Relaxed structures: ScInAl2O6

Hydrostatic pressure was applied to ScInAl2O6. The atoms and the lattice relaxed at each pressure.

ScInAl2O6 (P-3m1), at 3 GPa, relaxed in PBEsol (VASP):
{"group": "P-3m1", "cell": {"a": 3.225, "c": 11.638}, "sites": [["Al", "2d", "1/3", "2/3", 0.2444], ["In", "1b", 0, 0, 0.5], ["O", "2c", 0, 0, 0.2438], ["O", "2d", "1/3", "2/3", 0.0854], ["O", "2d", "1/3", "2/3", 0.4057], ["Sc", "1a", 0, 0, 0]]}

ScInAl2O6 (P-3m1), at 6 GPa, relaxed in PBEsol (VASP):
{"group": "P-3m1", "cell": {"a": 3.21, "c": 11.585}, "sites": [["Al", "2d", "1/3", "2/3", 0.2444], ["In", "1b", 0, 0, 0.5], ["O", "2c", 0, 0, 0.2438], ["O", "2d", "1/3", "2/3", 0.0854], ["O", "2d", "1/3", "2/3", 0.4056], ["Sc", "1a", 0, 0, 0]]}

ScInAl2O6 (P-3m1), at 9 GPa, relaxed in PBEsol (VASP):
{"group": "P-3m1", "cell": {"a": 3.197, "c": 11.535}, "sites": [["Al", "2d", "1/3", "2/3", 0.2444], ["In", "1b", 0, 0, 0.5], ["O", "2c", 0, 0, 0.2438], ["O", "2d", "1/3", "2/3", 0.0854], ["O", "2d", "1/3", "2/3", 0.4055], ["Sc", "1a", 0, 0, 0]]}
